Relaxed structures: AlBN2

One point defect at a time was put into AlBN2: N vacancy (next to 1 B); B-on-Al antisite. The perfect cell has 52 atoms. Its lattice was held, and the atoms relaxed.

AlBN2 (R3m), relaxed in optPBE-vdW (VASP):
{"group": "R3m", "cell": {"a": 2.875, "c": 14.076}, "sites": [["Al", "3a", 0, 0, 0.4989], ["B", "3a", 0, 0, 0.0048], ["N", "3a", 0, 0, 0.1132], ["N", "3a", 0, 0, 0.6331]]}

AlBN2 (R3m), relaxed in r2SCAN+D4 (VASP):
{"group": "R3m", "cell": {"a": 2.847, "c": 13.955}, "sites": [["Al", "3a", 0, 0, 0.501], ["B", "3a", 0, 0, 0.9954], ["N", "3a", 0, 0, 0.3671], ["N", "3a", 0, 0, 0.8865]]}

AlBN2 (R3m), relaxed in PBEsol+D3(BJ) (SIESTA):
{"group": "R3m", "cell": {"a": 2.834, "c": 13.987}, "sites": [["Al", "3a", 0, 0, 0.5005], ["B", "3a", 0, 0, 0.996], ["N", "3a", 0, 0, 0.3665], ["N", "3a", 0, 0, 0.8871]]}

A neutral B-on-Al antisite in AlBN2 (R3m), 52-atom cell, relaxed in HSE06 (VASP):
{"group": "R3", "cell": {"a": 10.244, "c": 13.95}, "sites": [["Al", "9b", 0.0291, 0.4401, 0.7802], ["Al", "9b", 0.0521, 0.8723, 0.4464], ["Al", "9b", 0.1086, 0.7448, 0.7828], ["Al", "9b", 0.18, 0.0535, 0.7817], ["B", "3a", 0, 0, 0.1083], ["B", "3a", 0, 0, 0.6198], ["B", "9b", 0.0276, 0.4355, 0.2868], ["B", "9b", 0.0484, 0.8766, 0.9557], ["B", "9b", 0.0997, 0.7397, 0.287], ["B", "9b", 0.1813, 0.0518, 0.283], ["N", "3a", 0, 0, 0.2353], ["N", "3a", 0, 0, 0.7284], ["N", "9b", 0.0243, 0.4353, 0.9147], ["N", "9b", 0.0268, 0.4346, 0.3956], ["N", "9b", 0.0447, 0.8852, 0.0678], ["N", "9b", 0.0524, 0.8723, 0.5816], ["N", "9b", 0.0982, 0.7388, 0.396], ["N", "9b", 0.1008, 0.7466, 0.9173], ["N", "9b", 0.1768, 0.0502, 0.9166], ["N", "9b", 0.1804, 0.0525, 0.3928]]}

A neutral B-on-Al antisite in AlBN2 (R3m), 52-atom cell, relaxed in PBEsol (Quantum ESPRESSO):
{"group": "R3", "cell": {"a": 10.266, "c": 14.022}, "sites": [["Al", "9b", 0.0289, 0.4401, 0.7804], ["Al", "9b", 0.0521, 0.8724, 0.4467], ["Al", "9b", 0.1086, 0.7448, 0.7831], ["Al", "9b", 0.18, 0.0535, 0.7822], ["B", "3a", 0, 0, 0.1082], ["B", "3a", 0, 0, 0.6198], ["B", "9b", 0.0275, 0.4355, 0.2868], ["B", "9b", 0.0485, 0.8764, 0.9558], ["B", "9b", 0.0998, 0.7397, 0.2869], ["B", "9b", 0.1813, 0.0517, 0.2828], ["N", "3a", 0, 0, 0.2349], ["N", "3a", 0, 0, 0.728], ["N", "9b", 0.0241, 0.4352, 0.9149], ["N", "9b", 0.0268, 0.4346, 0.3951], ["N", "9b", 0.0446, 0.8853, 0.0676], ["N", "9b", 0.0523, 0.8723, 0.5818], ["N", "9b", 0.0982, 0.7387, 0.3955], ["N", "9b", 0.1007, 0.7468, 0.9176], ["N", "9b", 0.1768, 0.0502, 0.917], ["N", "9b", 0.1803, 0.0525, 0.3921]]}

A neutral B-on-Al antisite in AlBN2 (R3m), 52-atom cell, relaxed in r2SCAN (VASP):
{"group": "R3", "cell": {"a": 10.285, "c": 13.968}, "sites": [["Al", "9b", 0.0292, 0.4399, 0.7802], ["Al", "9b", 0.0521, 0.8723, 0.4463], ["Al", "9b", 0.1085, 0.7447, 0.7827], ["Al", "9b", 0.1799, 0.0534, 0.7816], ["B", "3a", 0, 0, 0.1085], ["B", "3a", 0, 0, 0.62], ["B", "9b", 0.0279, 0.4354, 0.2871], ["B", "9b", 0.0482, 0.877, 0.9557], ["B", "9b", 0.0992, 0.7393, 0.2872], ["B", "9b", 0.1816, 0.052, 0.2833], ["N", "3a", 0, 0, 0.2353], ["N", "3a", 0, 0, 0.7285], ["N", "9b", 0.0243, 0.4349, 0.9144], ["N", "9b", 0.0267, 0.4347, 0.3958], ["N", "9b", 0.0449, 0.8849, 0.068], ["N", "9b", 0.0525, 0.8723, 0.5812], ["N", "9b", 0.0983, 0.7388, 0.3962], ["N", "9b", 0.1008, 0.7463, 0.9169], ["N", "9b", 0.1762, 0.0501, 0.9162], ["N", "9b", 0.1805, 0.0525, 0.3932]]}

A neutral B-on-Al antisite in AlBN2 (R3m), 52-atom cell, relaxed in optPBE-vdW (VASP):
{"group": "R3", "cell": {"a": 10.365, "c": 14.076}, "sites": [["Al", "9b", 0.0304, 0.5886, 0.6276], ["Al", "9b", 0.0534, 0.1799, 0.2953], ["Al", "9b", 0.1066, 0.3625, 0.63], ["Al", "9b", 0.1798, 0.1277, 0.6307], ["B", "3a", 0, 0, 0.4569], ["B", "3a", 0, 0, 0.9686], ["B", "9b", 0.0267, 0.5942, 0.123], ["B", "9b", 0.0521, 0.1818, 0.7935], ["B", "9b", 0.1021, 0.3613, 0.1231], ["B", "9b", 0.1709, 0.1229, 0.1211], ["N", "3a", 0, 0, 0.3486], ["N", "3a", 0, 0, 0.8416], ["N", "9b", 0.021, 0.587, 0.4932], ["N", "9b", 0.0261, 0.5945, 0.0143], ["N", "9b", 0.05, 0.1759, 0.1605], ["N", "9b", 0.0526, 0.1805, 0.684], ["N", "9b", 0.1013, 0.3576, 0.4957], ["N", "9b", 0.1014, 0.3601, 0.0146], ["N", "9b", 0.1597, 0.1149, 0.0091], ["N", "9b", 0.1803, 0.1277, 0.4956]]}

A neutral B-on-Al antisite in AlBN2 (R3m), 52-atom cell, relaxed in r2SCAN+D4 (VASP):
{"group": "R3", "cell": {"a": 10.264, "c": 13.955}, "sites": [["Al", "9b", 0.0304, 0.5885, 0.5505], ["Al", "9b", 0.0534, 0.1799, 0.2183], ["Al", "9b", 0.1066, 0.3624, 0.5531], ["Al", "9b", 0.1798, 0.1277, 0.5536], ["B", "3a", 0, 0, 0.3801], ["B", "3a", 0, 0, 0.8914], ["B", "9b", 0.0267, 0.5942, 0.0462], ["B", "9b", 0.052, 0.1816, 0.7167], ["B", "9b", 0.1021, 0.3613, 0.0464], ["B", "9b", 0.1711, 0.1229, 0.0443], ["N", "3a", 0, 0, 0.2715], ["N", "3a", 0, 0, 0.7648], ["N", "9b", 0.0211, 0.5871, 0.4165], ["N", "9b", 0.0262, 0.5945, 0.9371], ["N", "9b", 0.05, 0.1761, 0.0838], ["N", "9b", 0.0525, 0.1805, 0.6068], ["N", "9b", 0.1013, 0.3601, 0.9375], ["N", "9b", 0.1015, 0.3576, 0.419], ["N", "9b", 0.16, 0.1151, 0.932], ["N", "9b", 0.1803, 0.1277, 0.4189]]}

A neutral B-on-Al antisite in AlBN2 (R3m), 52-atom cell, relaxed in PBEsol+D3(BJ) (SIESTA):
{"group": "R3", "cell": {"a": 10.218, "c": 13.987}, "sites": [["Al", "9b", 0.0287, 0.44, 0.7805], ["Al", "9b", 0.0521, 0.8724, 0.4469], ["Al", "9b", 0.1085, 0.7449, 0.7833], ["Al", "9b", 0.1801, 0.0535, 0.7824], ["B", "3a", 0, 0, 0.1088], ["B", "3a", 0, 0, 0.6194], ["B", "9b", 0.0272, 0.4356, 0.2864], ["B", "9b", 0.0487, 0.8758, 0.9557], ["B", "9b", 0.1002, 0.7403, 0.2864], ["B", "9b", 0.1808, 0.0515, 0.2823], ["N", "3a", 0, 0, 0.2347], ["N", "3a", 0, 0, 0.7283], ["N", "9b", 0.0241, 0.4357, 0.9148], ["N", "9b", 0.0268, 0.4346, 0.3954], ["N", "9b", 0.0447, 0.8851, 0.0678], ["N", "9b", 0.0522, 0.8723, 0.5818], ["N", "9b", 0.0982, 0.7387, 0.3957], ["N", "9b", 0.1008, 0.7468, 0.9176], ["N", "9b", 0.1775, 0.0504, 0.9171], ["N", "9b", 0.1801, 0.0524, 0.3922]]}
